K2Mg2SbP (P21/m)

This crystal was derived from KMgP (P4/nmm) by making a 2 + 2 superlattice of P and Sb (100) planes.

How was it computed?
VASP relaxed the cell in r2SCAN, with PBE PAW potentials (Mg, P, K_sv, Sb), a 450 eV cutoff, Gaussian smearing of 0.02 eV. That geometry also served for the hybrid HSE06 (VASP).

Computing times, on virtual CPUs of a shared Intel Xeon server
Method | k-points | One run
r2SCAN (VASP) | 6×3×3 | 5 min on 1 CPU
HSE06 (VASP) | 3×2×2 | 6 min on 2 CPUs
One run is the wall time to compute the 12-atom cell from scratch, at fixed geometry with those k-points, plus any analysis of its bands, orbitals and charges, which differs between methods.

Spin-orbit coupling is left out of the properties listed below, though the crystal holds Sb. The formation energy's elemental references include orthorhombic P. For the thermal conductivity, force constants were fitted to randomly displaced supercells, with k-meshes of their own, for the phonons' Boltzmann equation with three-phonon, four-phonon and isotope scattering. The crystal is perfect, ordered and at its 0 K volume, and conduction and scattering by electrons are left out. With r2SCAN or PBEsol, half of about 90 measured crystals came within a fifth and nine in ten within a factor of 2, not counting the softest and most anharmonic, for which no value is given. Heat that tunnels between modes is added, by Wigner's formula. Where no program gave Born charges under r2SCAN, PBEsol's were used, which in eleven tests changed a value by up to 4%. A random alloy can conduct several times less than an ordered one, and tens of times less if its masses differ widely. A learned potential lacks long-range dipole forces, and is typically 10 to 25% from DFT.

What does the calculation predict?
Band gap (eV): r2SCAN gives 1.73, HSE06 gives 1.87
Formation energy (eV/atom): r2SCAN gives −0.755
Volume per atom (Å³): r2SCAN gives 28.48
Mean lattice thermal conductivity at 300 K (W/(m K)): r2SCAN gives 2.60

In r2SCAN the gap is nearly direct in this ordered cell; the valence edge is mainly Sb p; the conduction edge is mainly P s and Sb s. PBEsol in the program VASP disagrees on the band gap, giving 1.19 eV. Local-orbital AM05 in the program SIESTA disagrees on the band gap, giving 1.22 eV.

What is known of its stability?
At 0 K, r2SCAN finds no imaginary vibration at the zone centre.

Where are the atoms?
data_K2Mg2SbP
_symmetry_space_group_name_H-M 'P21/m'
_symmetry_Int_Tables_number 11
_cell_length_a 7.98
_cell_length_b 4.628
_cell_length_c 9.255
_cell_angle_alpha 90
_cell_angle_beta 90.31
_cell_angle_gamma 90
loop_
_atom_site_label
_atom_site_fract_x
_atom_site_fract_y
_atom_site_fract_z
Mg1 0.0032 0.25 0.1148
Mg2 0.0042 0.75 0.363
Sb1 0.7928 0.25 0.3722
P1 0.1744 0.75 0.1224
K1 0.3467 0.25 0.3635
K2 0.3595 0.25 0.8878